Relaxed structures: Ru3HgC

A uniaxial stress strained Ru3HgC along [110]. Positive strain is tensile. Indices refer to the conventional cell of the ordered crystal (Pm-3m). The atoms and the rest of the lattice relaxed, so that the only stress is the imposed one.

Ru3HgC (Pm-3m), -1% uniaxial strain along [110], spin-polarized, relaxed in PBE (Quantum ESPRESSO):
{"group": "Cmmm", "cell": {"a": 5.742, "b": 5.83, "c": 4.107}, "sites": [["C", "2c", 0, 0.5, 0.5], ["Hg", "2a", 0, 0, 0], ["Ru", "2b", 0, 0.5, 0], ["Ru", "4f", 0.25, 0.25, 0.5]]}

Ru3HgC (Pm-3m), -2% uniaxial strain along [110], spin-polarized, relaxed in PBE (Quantum ESPRESSO):
{"group": "Cmmm", "cell": {"a": 5.684, "b": 5.86, "c": 4.113}, "sites": [["C", "2c", 0, 0.5, 0.5], ["Hg", "2a", 0, 0, 0], ["Ru", "2b", 0, 0.5, 0], ["Ru", "4f", 0.25, 0.25, 0.5]]}

Ru3HgC (Pm-3m), -3% uniaxial strain along [110], spin-polarized, relaxed in PBE (Quantum ESPRESSO):
{"group": "Cmmm", "cell": {"a": 5.626, "b": 5.893, "c": 4.118}, "sites": [["C", "2c", 0, 0.5, 0.5], ["Hg", "2a", 0, 0, 0], ["Ru", "2b", 0, 0.5, 0], ["Ru", "4f", 0.25, 0.25, 0.5]]}

Ru3HgC (Pm-3m), -3% uniaxial strain along [110], other dimensions held, spin-polarized, relaxed in PBE (Quantum ESPRESSO):
{"group": "Cmmm", "cell": {"a": 5.626, "b": 5.8, "c": 4.101}, "sites": [["C", "2c", 0, 0.5, 0.5], ["Hg", "2a", 0, 0, 0], ["Ru", "2b", 0, 0.5, 0], ["Ru", "4f", 0.25, 0.25, 0.5]]}
